Relaxed structures: Pt4Ag

Films of Pt4Ag with (001) faces were cut to different thicknesses. Each has the bulk's composition, and bare surfaces. Indices refer to the conventional cell of the ordered crystal (C2/m). On the cubic axes of the simpler crystal in which Ag and Pt aren't told apart, (001) is of the type {311}. The in-plane lattice was held at the bulk's, and all atoms relaxed.

Pt4Ag (C2/m), relaxed in r2SCAN (VASP):
{"group": "C2/m", "cell": {"a": 9.364, "b": 2.769, "c": 6.885, "beta": 118.77}, "sites": [["Ag", "2a", 0, 0, 0], ["Pt", "4i", 0.1047, 0.5, 0.4106], ["Pt", "4i", 0.1972, 0, 0.8026]]}

Pt4Ag (C2/m), relaxed in PBEsol (GPAW):
{"group": "C2/m", "cell": {"a": 9.275, "b": 2.756, "c": 6.834, "beta": 118.96}, "sites": [["Ag", "2a", 0, 0, 0], ["Pt", "4i", 0.104, 0.5, 0.4086], ["Pt", "4i", 0.1973, 0, 0.8017]]}

Pt4Ag (C2/m), relaxed in LDA (SIESTA):
{"group": "C2/m", "cell": {"a": 9.19, "b": 2.737, "c": 6.781, "beta": 118.99}, "sites": [["Ag", "2a", 0, 0, 0], ["Pt", "4i", 0.104, 0.5, 0.4086], ["Pt", "4i", 0.1972, 0, 0.8014]]}

The (001) surface of Pt4Ag (C2/m), 6.0 Å film, relaxed in r2SCAN (VASP):
5
Lattice="2.7695 0 0 -1.3848 4.6821 0 0 0 17.889" pbc="T T F"
Pt 1.385 2.458 6.623
Pt 0 0.293 7.048
Ag 0 3.34 8.945
Pt 1.385 1.704 10.841
Pt 1.385 4.221 11.266

The (001) surface of Pt4Ag (C2/m), 6.0 Å film, relaxed in PBEsol (GPAW):
5
Lattice="2.7565 0 0 -1.3782 4.6376 0 0 0 17.889" pbc="T T F"
Pt 1.378 2.474 6.658
Pt 0 0.332 7.12
Ag 0 3.308 8.945
Pt 1.378 1.647 10.769
Pt 1.378 4.142 11.231

The (001) surface of Pt4Ag (C2/m), 6.0 Å film, relaxed in LDA (SIESTA):
5
Lattice="2.7374 0 0 -1.3687 4.5949 0 0 0 17.889" pbc="T T F"
Pt 1.369 2.599 6.664
Pt 0 0.477 7.228
Ag 0 3.277 8.945
Pt 1.369 1.483 10.661
Pt 1.369 3.956 11.225

The (001) surface of Pt4Ag (C2/m), 12.0 Å film, relaxed in r2SCAN (VASP):
10
Lattice="2.7695 0 0 -1.3848 4.6821 0 0 0 23.867" pbc="T T F"
Pt 1.385 2.827 6.701
Pt 0 0.667 7.47
Ag 0 3.247 9.023
Pt 1.385 1.063 10.064
Pt 1.385 3.719 11.433
Pt 0 1.618 12.434
Pt 0 4.273 13.803
Ag 1.385 2.09 14.844
Pt 1.385 4.67 16.397
Pt 0 2.509 17.166

The (001) surface of Pt4Ag (C2/m), 12.0 Å film, relaxed in PBEsol (GPAW):
10
Lattice="2.7565 0 0 -1.3782 4.6376 0 0 0 23.867" pbc="T T F"
Pt 1.378 2.822 6.736
Pt 0 0.689 7.542
Ag 0 3.254 9.036
Pt 1.378 1.094 10.083
Pt 1.378 3.691 11.425
Pt 0 1.595 12.442
Pt 0 4.192 13.784
Ag 1.378 2.032 14.831
Pt 1.378 4.597 16.325
Pt 0 2.464 17.131

The (001) surface of Pt4Ag (C2/m), 12.0 Å film, relaxed in LDA (SIESTA):
10
Lattice="2.7374 0 0 -1.3687 4.5949 0 0 0 23.867" pbc="T T F"
Pt 1.369 2.816 6.778
Pt 0 0.699 7.593
Ag 0 3.231 9.066
Pt 1.369 1.092 10.097
Pt 1.369 3.663 11.437
Pt 0 1.575 12.43
Pt 0 4.145 13.77
Ag 1.369 2.006 14.801
Pt 1.369 4.538 16.274
Pt 0 2.422 17.089

The (001) surface of Pt4Ag (C2/m), 17.9 Å film, relaxed in r2SCAN (VASP):
15
Lattice="2.7695 0 0 -1.3848 4.6821 0 0 0 29.8451" pbc="T T F"
Pt 1.385 2.846 6.666
Pt 0 0.684 7.444
Ag 0 3.263 8.987
Pt 1.385 1.08 10.05
Pt 1.385 3.713 11.39
Pt 0 1.603 12.441
Pt 0 4.177 13.735
Ag 1.385 1.997 14.923
Pt 1.385 4.499 16.11
Pt 0 2.392 17.404
Pt 1.385 0.281 18.455
Pt 1.385 2.915 19.795
Ag 0 0.732 20.858
Pt 0 3.31 22.401
Pt 1.385 1.148 23.18

The (001) surface of Pt4Ag (C2/m), 17.9 Å film, relaxed in PBEsol (GPAW):
15
Lattice="2.7565 0 0 -1.3782 4.6376 0 0 0 29.8451" pbc="T T F"
Pt 1.378 2.824 6.723
Pt 0 0.691 7.539
Ag 0 3.254 9.021
Pt 1.378 1.097 10.09
Pt 1.378 3.682 11.404
Pt 0 1.585 12.468
Pt 0 4.13 13.739
Ag 1.378 1.978 14.923
Pt 1.378 4.464 16.106
Pt 0 2.371 17.377
Pt 1.378 0.274 18.441
Pt 1.378 2.86 19.755
Ag 0 0.703 20.824
Pt 0 3.265 22.306
Pt 1.378 1.132 23.122

The (001) surface of Pt4Ag (C2/m), 17.9 Å film, relaxed in LDA (SIESTA):
15
Lattice="2.7374 0 0 -1.3687 4.5949 0 0 0 29.8451" pbc="T T F"
Pt 1.369 2.821 6.787
Pt 0 0.706 7.616
Ag 0 3.235 9.072
Pt 1.369 1.097 10.133
Pt 1.369 3.653 11.436
Pt 0 1.569 12.487
Pt 0 4.091 13.749
Ag 1.369 1.96 14.923
Pt 1.369 4.424 16.096
Pt 0 2.351 17.358
Pt 1.369 0.267 18.409
Pt 1.369 2.823 19.712
Ag 0 0.685 20.773
Pt 0 3.214 22.229
Pt 1.369 1.099 23.058
